Relaxed structures: NbN

Hydrostatic pressure was applied to NbN. The atoms and the lattice relaxed at each pressure.

NbN (Fm-3m), at 4 GPa, relaxed in PBE (VASP):
{"group": "Fm-3m", "cell": {"a": 4.4}, "sites": [["N", "4a", 0, 0, 0], ["Nb", "4b", 0, 0, 0.5]]}

NbN (Fm-3m), at 8 GPa, relaxed in PBE (VASP):
{"group": "Fm-3m", "cell": {"a": 4.382}, "sites": [["N", "4a", 0, 0, 0], ["Nb", "4b", 0, 0, 0.5]]}

NbN (Fm-3m), at 12 GPa, relaxed in PBE (VASP):
{"group": "Fm-3m", "cell": {"a": 4.366}, "sites": [["N", "4a", 0, 0, 0], ["Nb", "4b", 0, 0, 0.5]]}
